Ti10Zn8InGa (I4/mmm)

Ti10Zn8InGa was built from Ti5Zn4Al (P4/mmm) by replacing 50% of the Al by Ga in an ordered pattern, then replacing Al by In.

Structure relaxed by r2SCAN in our DFT code. Relaxed separately: the hybrid HSE06 (our DFT code), PBEsol (our DFT code) and the machine-learned potential PET-MAD-S 1.6.

Computing times, on virtual CPUs of a shared AMD EPYC server
Method | k-points | One run
r2SCAN (our DFT code) | 7×7×7 | 2.1 min on 2 CPUs
r2SCAN (VASP) | 7×7×7 | not given
PBEsol (our DFT code) | 7×7×7 | 1.9 min on 2 CPUs
r2SCAN+SOC (our DFT code) | 7×7×7 | 56 s on 12 CPUs
HSE06 (our DFT code) | 7×7×7 | 2.1 min on 16 CPUs
PET-MAD-S 1.6 | n/a | under 1 s on 1 CPU
One run is the wall time to compute the 20-atom cell from scratch, at fixed geometry with those k-points, plus any analysis of its bands, orbitals and charges, which differs between methods.

HSE06 tends to make a metal's bands too wide and its moments too large, so a GGA is often nearer to measurement. The density of states is a broadened average over interpolated bands, and can be 20% or more from the value at the Fermi level itself.

Tetragonal, I4/mmm (No. 139), with a = 3.986 Å, c = 39.212 Å
Ga 2b (0, 0, 1/2)
In 2a (0, 0, 0)
Ti 4d (0, 1/2, 1/4), 8g (0, 1/2, 0.1526), 8g (0, 1/2, 0.0550)
Zn 4e (0, 0, 0.2988), 4e (0, 0, 0.2012), 4e (0, 0, 0.3966), 4e (0, 0, 0.1034)

At 0 K, PBEsol finds no imaginary vibration at the zone centre.

Formation energy (eV/atom): r2SCAN gives −0.248, HSE06 gives −0.181, PBEsol gives −0.243, PET-MAD-S 1.6 gives −0.261
Volume per atom (Å³): r2SCAN gives 15.58, HSE06 gives 15.76, PBEsol gives 15.20, PET-MAD-S 1.6 gives 15.64
Bulk modulus (GPa): PET-MAD-S 1.6 gives 104
Density of states within 0.4 eV of E_F (states/eV per atom): r2SCAN gives 0.92, HSE06 gives 0.71, PBEsol gives 0.96
Highest phonon at Γ (cm⁻¹): PBEsol gives 297, PET-MAD-S 1.6 gives 293

It has no band gap in r2SCAN, and the states at the Fermi level are mainly Ti d. It has none in HSE06 either.